Relaxed structures: Hf3Te2

Biaxial strain was applied to Hf3Te2 in the (001) plane. Positive strain is tensile. The atoms and the rest of the lattice relaxed, so that the only stress is the imposed one.

Hf3Te2 (I4/mmm), relaxed in optB88-vdW (VASP):
{"group": "I4/mmm", "cell": {"a": 3.705, "c": 18.374}, "sites": [["Hf", "2a", 0, 0, 0], ["Hf", "4e", 0, 0, 0.4082], ["Te", "4e", 0, 0, 0.1656]]}

Hf3Te2 (I4/mmm), relaxed in vdW-DF-C09 (SIESTA):
{"group": "I4/mmm", "cell": {"a": 3.675, "c": 17.712}, "sites": [["Hf", "2a", 0, 0, 0], ["Hf", "4e", 0, 0, 0.4053], ["Te", "4e", 0, 0, 0.1717]]}

Hf3Te2 (I4/mmm), -0.75% biaxial strain in the (001) plane, relaxed in r2SCAN+D3(BJ) (our DFT code):
{"group": "I4/mmm", "cell": {"a": 3.655, "c": 18.278}, "sites": [["Hf", "2a", 0, 0, 0], ["Hf", "4e", 0, 0, 0.4064], ["Te", "4e", 0, 0, 0.1661]]}

Hf3Te2 (I4/mmm), -0.75% biaxial strain in the (001) plane, relaxed in rVV10 (our DFT code):
{"group": "I4/mmm", "cell": {"a": 3.696, "c": 18.599}, "sites": [["Hf", "2a", 0, 0, 0], ["Hf", "4e", 0, 0, 0.4082], ["Te", "4e", 0, 0, 0.1663]]}

Hf3Te2 (I4/mmm), -0.75% biaxial strain in the (001) plane, relaxed in optB88-vdW (VASP):
{"group": "I4/mmm", "cell": {"a": 3.678, "c": 18.467}, "sites": [["Hf", "2a", 0, 0, 0], ["Hf", "4e", 0, 0, 0.4082], ["Te", "4e", 0, 0, 0.1658]]}

Hf3Te2 (I4/mmm), -0.75% biaxial strain in the (001) plane, relaxed in HSE06+D3(BJ) (our DFT code):
{"group": "I4/mmm", "cell": {"a": 3.609, "c": 17.336}, "sites": [["Hf", "2a", 0, 0, 0], ["Hf", "4e", 0, 0, 0.3996], ["Te", "4e", 0, 0, 0.1744]]}

Hf3Te2 (I4/mmm), +0.75% biaxial strain in the (001) plane, relaxed in r2SCAN+D3(BJ) (our DFT code):
{"group": "I4/mmm", "cell": {"a": 3.71, "c": 18.132}, "sites": [["Hf", "2a", 0, 0, 0], ["Hf", "4e", 0, 0, 0.4066], ["Te", "4e", 0, 0, 0.1655]]}

Hf3Te2 (I4/mmm), +0.75% biaxial strain in the (001) plane, relaxed in rVV10 (our DFT code):
{"group": "I4/mmm", "cell": {"a": 3.752, "c": 18.409}, "sites": [["Hf", "2a", 0, 0, 0], ["Hf", "4e", 0, 0, 0.4082], ["Te", "4e", 0, 0, 0.166]]}

Hf3Te2 (I4/mmm), +0.75% biaxial strain in the (001) plane, relaxed in optB88-vdW (VASP):
{"group": "I4/mmm", "cell": {"a": 3.734, "c": 18.277}, "sites": [["Hf", "2a", 0, 0, 0], ["Hf", "4e", 0, 0, 0.4082], ["Te", "4e", 0, 0, 0.1655]]}

Hf3Te2 (I4/mmm), +0.75% biaxial strain in the (001) plane, relaxed in HSE06+D3(BJ) (our DFT code):
{"group": "I4/mmm", "cell": {"a": 3.664, "c": 17.159}, "sites": [["Hf", "2a", 0, 0, 0], ["Hf", "4e", 0, 0, 0.3991], ["Te", "4e", 0, 0, 0.1743]]}

Hf3Te2 (I4/mmm), +1.5% biaxial strain in the (001) plane, relaxed in r2SCAN+D3(BJ) (our DFT code):
{"group": "I4/mmm", "cell": {"a": 3.737, "c": 18.055}, "sites": [["Hf", "2a", 0, 0, 0], ["Hf", "4e", 0, 0, 0.4066], ["Te", "4e", 0, 0, 0.1654]]}

Hf3Te2 (I4/mmm), +1.5% biaxial strain in the (001) plane, relaxed in rVV10 (our DFT code):
{"group": "I4/mmm", "cell": {"a": 3.78, "c": 18.315}, "sites": [["Hf", "2a", 0, 0, 0], ["Hf", "4e", 0, 0, 0.4082], ["Te", "4e", 0, 0, 0.166]]}

Hf3Te2 (I4/mmm), +1.5% biaxial strain in the (001) plane, relaxed in optB88-vdW (VASP):
{"group": "I4/mmm", "cell": {"a": 3.761, "c": 18.168}, "sites": [["Hf", "2a", 0, 0, 0], ["Hf", "4e", 0, 0, 0.4081], ["Te", "4e", 0, 0, 0.1656]]}

Hf3Te2 (I4/mmm), +1.5% biaxial strain in the (001) plane, relaxed in HSE06+D3(BJ) (our DFT code):
{"group": "I4/mmm", "cell": {"a": 3.691, "c": 17.072}, "sites": [["Hf", "2a", 0, 0, 0], ["Hf", "4e", 0, 0, 0.3989], ["Te", "4e", 0, 0, 0.1743]]}

Hf3Te2 (I4/mmm), +1.5% biaxial strain in the (001) plane, relaxed in vdW-DF-C09 (SIESTA):
{"group": "I4/mmm", "cell": {"a": 3.73, "c": 17.488}, "sites": [["Hf", "2a", 0, 0, 0], ["Hf", "4e", 0, 0, 0.4052], ["Te", "4e", 0, 0, 0.1718]]}

Hf3Te2 (I4/mmm), +1.5% biaxial strain in the (001) plane, other dimensions held, relaxed in r2SCAN+D3(BJ) (our DFT code):
{"group": "I4/mmm", "cell": {"a": 3.737, "c": 18.204}, "sites": [["Hf", "2a", 0, 0, 0], ["Hf", "4e", 0, 0, 0.4073], ["Te", "4e", 0, 0, 0.1643]]}

Hf3Te2 (I4/mmm), +1.5% biaxial strain in the (001) plane, other dimensions held, relaxed in rVV10 (our DFT code):
{"group": "I4/mmm", "cell": {"a": 3.78, "c": 18.505}, "sites": [["Hf", "2a", 0, 0, 0], ["Hf", "4e", 0, 0, 0.409], ["Te", "4e", 0, 0, 0.1647]]}

Hf3Te2 (I4/mmm), +1.5% biaxial strain in the (001) plane, other dimensions held, relaxed in optB88-vdW (VASP):
{"group": "I4/mmm", "cell": {"a": 3.761, "c": 18.375}, "sites": [["Hf", "2a", 0, 0, 0], ["Hf", "4e", 0, 0, 0.409], ["Te", "4e", 0, 0, 0.1641]]}

Hf3Te2 (I4/mmm), +1.5% biaxial strain in the (001) plane, other dimensions held, relaxed in HSE06+D3(BJ) (our DFT code):
{"group": "I4/mmm", "cell": {"a": 3.691, "c": 17.245}, "sites": [["Hf", "2a", 0, 0, 0], ["Hf", "4e", 0, 0, 0.3997], ["Te", "4e", 0, 0, 0.1733]]}
